Relaxed structures: LaSO

Films of LaSO with (110) faces were cut to different thicknesses. Each has the bulk's composition, and bare surfaces. The in-plane lattice was held at the bulk's, and all atoms relaxed.

LaSO (Cmce), relaxed in r2SCAN+D3(BJ):
{"group": "Cmce", "cell": {"a": 13.199, "b": 5.928, "c": 5.923}, "sites": [["La", "8d", 0.1608, 0, 0.5], ["O", "8e", 0.25, 0.2444, 0.25], ["S", "8f", 0, 0.1249, 0.8748]]}

The (110) surface of LaSO (Cmce), 5.4 Å film, relaxed in r2SCAN+D3(BJ):
12
Lattice="5.923 0 0 0 7.2345 0 0 0 17.4005" pbc="T T F"
S 5.026 5.087 6.448
La 3.017 2.848 6.779
O 4.403 1.385 7.437
O 1.662 1.293 7.485
S 0.611 4.6 7.838
La 3.051 6.812 8.301
La 0.089 1.655 9.1
S 3.572 3.867 9.562
O 4.623 7.174 9.915
O 1.442 7.082 9.963
La 0.055 5.619 10.621
S 2.064 3.38 10.953

The (110) surface of LaSO (Cmce), 8.0 Å film, relaxed in r2SCAN+D3(BJ):
18
Lattice="5.923 0 0 0 7.2345 0 0 0 20.0805" pbc="T T F"
S 5.043 5.024 6.437
La 2.951 2.841 6.733
O 4.34 1.356 7.418
O 1.604 1.294 7.487
S 0.657 4.641 7.837
La 2.998 6.813 8.227
La 0.001 1.687 9.111
S 3.696 3.961 9.372
O 4.435 0.039 10.007
O 1.488 7.227 10.074
S 2.227 3.305 10.709
La -0.001 5.579 10.969
La 2.925 0.454 11.854
S 5.266 2.626 12.244
O 4.319 5.973 12.594
O 1.583 5.911 12.662
La 2.972 4.426 13.348
S 0.88 2.242 13.644

The (110) surface of LaSO (Cmce), 10.7 Å film, relaxed in r2SCAN+D3(BJ):
24
Lattice="5.923 0 0 0 7.2345 0 0 0 22.7606" pbc="T T F"
S 5.045 5.05 6.412
La 2.973 2.853 6.725
O 4.359 1.368 7.415
O 1.625 1.301 7.474
S 0.66 4.656 7.808
La 3.018 6.822 8.218
La 0.028 1.702 9.098
S 3.68 3.978 9.363
O 4.472 0.028 10.001
O 1.521 7.225 10.07
S 2.205 3.343 10.707
La 0.03 5.585 10.891
La 2.991 0.481 11.87
S 5.166 2.723 12.054
O 4.482 6.076 12.69
O 1.51 6.039 12.76
S 0.718 2.088 13.398
La 2.99 4.364 13.663
La 0.056 6.478 14.543
S 3.622 1.411 14.953
O 1.398 4.698 15.345
O 4.587 4.765 15.287
La 0.011 3.213 16.035
S 2.083 1.016 16.348

The (110) surface of LaSO (Cmce), 13.4 Å film, relaxed in r2SCAN+D3(BJ):
30
Lattice="5.923 0 0 0 7.2345 0 0 0 25.4407" pbc="T T F"
S 5.031 5.057 6.394
La 2.955 2.859 6.714
O 4.34 1.373 7.403
O 1.608 1.308 7.463
S 0.64 4.662 7.795
La 2.999 6.828 8.204
La 0.008 1.707 9.086
S 3.676 3.987 9.344
O 4.449 0.033 9.992
O 1.498 7.229 10.057
S 2.193 3.352 10.678
La 0.008 5.591 10.883
La 2.961 0.495 11.852
S 5.183 2.732 12.039
O 4.444 6.063 12.685
O 1.479 6.038 12.756
S 0.74 2.134 13.401
La 2.962 4.371 13.588
La 5.915 6.51 14.558
S 3.73 1.514 14.762
O 1.474 4.833 15.449
O 4.425 4.872 15.384
S 2.247 0.879 16.097
La 5.915 3.158 16.355
La 2.924 5.273 17.237
S 5.283 0.204 17.645
O 1.583 3.493 18.037
O 4.315 3.558 17.978
La 2.968 2.007 18.727
S 0.893 7.044 19.047
